MnFePdPt5 (Amm2)

This crystal was derived from MnFePdNi5 (Amm2; itself made from Ni3Fe by substitution) by replacing Ni by Pt.

How was it computed?
PBE: plane-wave DFT (VASP), gave the structure
MACE-MPA-0: machine-learned potential, relaxed for itself
LAK: meta-GGA DFT (VASP), at the PBE geometry

Computing times, on virtual CPUs of a shared server
Method | k-points | One run
PBE (VASP) | 10×7×7 | 2.5 min on 8 CPUs
LAK (VASP) | 10×7×7 | 7.3 min on 16 CPUs
MACE-MPA-0 | n/a | under 1 s on 1 CPU
One run is the wall time to compute the 8-atom cell from scratch, at fixed geometry with those k-points, plus any analysis of its bands, orbitals and charges, which differs between methods.

The density of states is a broadened average over interpolated bands, and can be 20% or more from the value at the Fermi level itself. The formation energy's elemental references include antiferromagnetic fcc Mn. Bulk MnFePdPt5 was computed with parallel spins. At its relaxed geometry under PBE, one antiparallel start ends about 140 meV per magnetic atom higher, and no other order was tried.

Where are the atoms?
The crystal is orthorhombic (Amm2). Its primitive cell in extended XYZ format, in Å:
8
Lattice="-3.9251 0 0 0 -3.9087 3.9079 0 3.9087 3.9079" pbc="T T T"
Mn 0 0 7.811
Fe 0 0 3.906
Pt 0 -1.949 1.953
Pt -1.963 -1.933 3.909
Pt 0 1.949 1.953
Pt -1.963 1.933 3.909
Pt -1.963 0 1.966
Pd -1.963 0 5.855

What is known of its stability?
At 0 K, MACE-MPA-0 finds no imaginary vibration in a supercell of 64 atoms.

What does the calculation predict?
Formation energy (eV/atom): PBE gives −0.268, MACE-MPA-0 gives −0.277
Spin moment per atom (μB): PBE gives 1.09, LAK gives 1.26
Volume per atom (Å³): PBE gives 14.99, MACE-MPA-0 gives 15.09
Bulk modulus (GPa): MACE-MPA-0 gives 225
Density of states within 0.4 eV of E_F (states/eV per atom): PBE gives 0.88, LAK gives 0.49

It has no band gap in PBE, and the states at the Fermi level are mainly Pt d.